Relaxed structures: InGa6AlN8

A uniaxial stress strained InGa6AlN8 along [100]. Positive strain is tensile. Indices refer to the conventional cell of the ordered crystal (Cm). The atoms and the rest of the lattice relaxed, so that the only stress is the imposed one.

InGa6AlN8 (Cm), relaxed in PBEsol (VASP):
{"group": "Cm", "cell": {"a": 21.691, "b": 3.211, "c": 5.574, "beta": 104.86}, "sites": [["Al", "2a", 0.2533, 0, 0.5895], ["Ga", "2a", 0.1266, 0, 0.7914], ["Ga", "2a", 0.2522, 0.5, 0.0817], ["Ga", "2a", 0.3734, 0.5, 0.5402], ["Ga", "2a", 0.3754, 0, 0.0419], ["Ga", "2a", 0.4965, 0.5, 0.3336], ["Ga", "2a", 0.4985, 0, 0.8279], ["In", "2a", 0.125, 0.5, 0.2936], ["N", "2a", 0.0233, 0.5, 0.1901], ["N", "2a", 0.0315, 0, 0.697], ["N", "2a", 0.1589, 0.5, 0.9733], ["N", "2a", 0.1643, 0, 0.519], ["N", "2a", 0.2798, 0.5, 0.4513], ["N", "2a", 0.2825, 0, 0.9436], ["N", "2a", 0.4038, 0.5, 0.2399], ["N", "2a", 0.4049, 0, 0.7359]]}

InGa6AlN8 (Cm), -3% uniaxial strain along [100], relaxed in PBEsol (VASP):
{"group": "Cm", "cell": {"a": 21.041, "b": 3.234, "c": 5.596, "beta": 103.94}, "sites": [["Al", "2a", 0.2458, 0.5, 0.4084], ["Ga", "2a", 0.0008, 0.5, 0.1719], ["Ga", "2a", 0.0027, 0, 0.6666], ["Ga", "2a", 0.1238, 0.5, 0.9568], ["Ga", "2a", 0.126, 0, 0.4588], ["Ga", "2a", 0.2472, 0, 0.9168], ["Ga", "2a", 0.3731, 0.5, 0.2054], ["In", "2a", 0.3736, 0, 0.7018], ["N", "2a", 0.0958, 0.5, 0.2667], ["N", "2a", 0.097, 0, 0.7627], ["N", "2a", 0.2181, 0.5, 0.057], ["N", "2a", 0.221, 0, 0.5495], ["N", "2a", 0.3364, 0.5, 0.4812], ["N", "2a", 0.3419, 0, 0.0278], ["N", "2a", 0.4693, 0.5, 0.3059], ["N", "2a", 0.4773, 0, 0.8127]]}

InGa6AlN8 (Cm), -1.5% uniaxial strain along [100], relaxed in PBEsol (VASP):
{"group": "Cm", "cell": {"a": 21.366, "b": 3.222, "c": 5.584, "beta": 104.38}, "sites": [["Al", "2a", 0.2463, 0.5, 0.4095], ["Ga", "2a", 0.0012, 0.5, 0.172], ["Ga", "2a", 0.0031, 0, 0.6665], ["Ga", "2a", 0.1242, 0.5, 0.9575], ["Ga", "2a", 0.1264, 0, 0.4593], ["Ga", "2a", 0.2475, 0, 0.9176], ["Ga", "2a", 0.3733, 0.5, 0.207], ["In", "2a", 0.3743, 0, 0.7041], ["N", "2a", 0.0954, 0.5, 0.2654], ["N", "2a", 0.0966, 0, 0.7613], ["N", "2a", 0.2178, 0.5, 0.0567], ["N", "2a", 0.2206, 0, 0.5491], ["N", "2a", 0.336, 0.5, 0.4811], ["N", "2a", 0.3415, 0, 0.0272], ["N", "2a", 0.4689, 0.5, 0.3044], ["N", "2a", 0.477, 0, 0.8113]]}

InGa6AlN8 (Cm), +1.5% uniaxial strain along [100], relaxed in PBEsol (VASP):
{"group": "Cm", "cell": {"a": 21.881, "b": 3.202, "c": 5.565, "beta": 104.01}, "sites": [["Al", "2a", 0.247, 0.5, 0.0825], ["Ga", "2a", 0.0018, 0.5, 0.8315], ["Ga", "2a", 0.0038, 0, 0.3413], ["Ga", "2a", 0.125, 0.5, 0.2911], ["Ga", "2a", 0.1269, 0, 0.7935], ["Ga", "2a", 0.248, 0, 0.577], ["Ga", "2a", 0.3734, 0.5, 0.5367], ["In", "2a", 0.3755, 0, 0.0425], ["N", "2a", 0.0948, 0.5, 0.9266], ["N", "2a", 0.0959, 0, 0.4328], ["N", "2a", 0.2172, 0.5, 0.3784], ["N", "2a", 0.2199, 0, 0.8915], ["N", "2a", 0.3354, 0.5, 0.1898], ["N", "2a", 0.3407, 0, 0.6553], ["N", "2a", 0.4682, 0.5, 0.635], ["N", "2a", 0.4765, 0, 0.1444]]}

InGa6AlN8 (Cm), +3% uniaxial strain along [100], relaxed in PBEsol (VASP):
{"group": "Cm", "cell": {"a": 22.063, "b": 3.194, "c": 5.556, "beta": 103.09}, "sites": [["Al", "2a", 0.2473, 0.5, 0.0822], ["Ga", "2a", 0.0021, 0.5, 0.8319], ["Ga", "2a", 0.0041, 0, 0.3419], ["Ga", "2a", 0.1252, 0.5, 0.2911], ["Ga", "2a", 0.1271, 0, 0.7934], ["Ga", "2a", 0.2482, 0, 0.5767], ["Ga", "2a", 0.3734, 0.5, 0.5354], ["In", "2a", 0.3761, 0, 0.0414], ["N", "2a", 0.0946, 0.5, 0.9271], ["N", "2a", 0.0956, 0, 0.4332], ["N", "2a", 0.217, 0.5, 0.3784], ["N", "2a", 0.2196, 0, 0.8915], ["N", "2a", 0.3351, 0.5, 0.1892], ["N", "2a", 0.3404, 0, 0.6553], ["N", "2a", 0.468, 0.5, 0.636], ["N", "2a", 0.4762, 0, 0.1454]]}

InGa6AlN8 (Cm), +3% uniaxial strain along [100], other dimensions held, relaxed in PBEsol (VASP):
{"group": "Cm", "cell": {"a": 22.188, "b": 3.211, "c": 5.585, "beta": 103.76}, "sites": [["Al", "2a", 0.2473, 0.5, 0.0828], ["Ga", "2a", 0.0019, 0.5, 0.8317], ["Ga", "2a", 0.0041, 0, 0.3414], ["Ga", "2a", 0.1252, 0.5, 0.2913], ["Ga", "2a", 0.127, 0, 0.7937], ["Ga", "2a", 0.2482, 0, 0.5774], ["Ga", "2a", 0.3733, 0.5, 0.5362], ["In", "2a", 0.3759, 0, 0.0427], ["N", "2a", 0.0947, 0.5, 0.9267], ["N", "2a", 0.0957, 0, 0.4326], ["N", "2a", 0.2171, 0.5, 0.3782], ["N", "2a", 0.2196, 0, 0.8915], ["N", "2a", 0.3352, 0.5, 0.1891], ["N", "2a", 0.3405, 0, 0.6556], ["N", "2a", 0.4681, 0.5, 0.6347], ["N", "2a", 0.4762, 0, 0.1443]]}
